Relaxed structures: TaW

A uniaxial stress strained TaW along [010]. Positive strain is tensile. Indices refer to the conventional cell of the ordered crystal (Cmmm). On the cubic axes of the simpler crystal in which Ta and W aren't told apart, [010] is of the type <110>. The atoms and the rest of the lattice relaxed, so that the only stress is the imposed one.

TaW (Cmmm), -1.5% uniaxial strain along [010], relaxed in r2SCAN (VASP):
{"group": "Cmmm", "cell": {"a": 3.242, "b": 4.546, "c": 4.557}, "sites": [["Ta", "2a", 0, 0, 0], ["W", "2c", 0, 0.5, 0.5]]}

TaW (Cmmm), -1.5% uniaxial strain along [010], relaxed in PBEsol (VASP):
{"group": "Cmmm", "cell": {"a": 3.221, "b": 4.496, "c": 4.545}, "sites": [["Ta", "2a", 0, 0, 0], ["W", "2c", 0, 0.5, 0.5]]}

TaW (Cmmm), -3% uniaxial strain along [010], relaxed in r2SCAN (VASP):
{"group": "Cmmm", "cell": {"a": 3.255, "b": 4.476, "c": 4.594}, "sites": [["Ta", "2a", 0, 0, 0], ["W", "2c", 0, 0.5, 0.5]]}

TaW (Cmmm), -3% uniaxial strain along [010], relaxed in PBEsol (VASP):
{"group": "Cmmm", "cell": {"a": 3.238, "b": 4.428, "c": 4.574}, "sites": [["Ta", "2a", 0, 0, 0], ["W", "2c", 0, 0.5, 0.5]]}

TaW (Cmmm), -4.5% uniaxial strain along [010], relaxed in r2SCAN (VASP):
{"group": "Cmmm", "cell": {"a": 3.276, "b": 4.407, "c": 4.62}, "sites": [["Ta", "2a", 0, 0, 0], ["W", "2c", 0, 0.5, 0.5]]}

TaW (Cmmm), -4.5% uniaxial strain along [010], relaxed in PBEsol (VASP):
{"group": "Cmmm", "cell": {"a": 3.257, "b": 4.359, "c": 4.6}, "sites": [["Ta", "2a", 0, 0, 0], ["W", "2c", 0, 0.5, 0.5]]}

TaW (Cmmm), -4.5% uniaxial strain along [010], other dimensions held, relaxed in r2SCAN (VASP):
{"group": "Cmmm", "cell": {"a": 3.229, "b": 4.407, "c": 4.525}, "sites": [["Ta", "2a", 0, 0, 0], ["W", "2c", 0, 0.5, 0.5]]}

TaW (Cmmm), -4.5% uniaxial strain along [010], other dimensions held, relaxed in PBEsol (VASP):
{"group": "Cmmm", "cell": {"a": 3.206, "b": 4.359, "c": 4.516}, "sites": [["Ta", "2a", 0, 0, 0], ["W", "2c", 0, 0.5, 0.5]]}
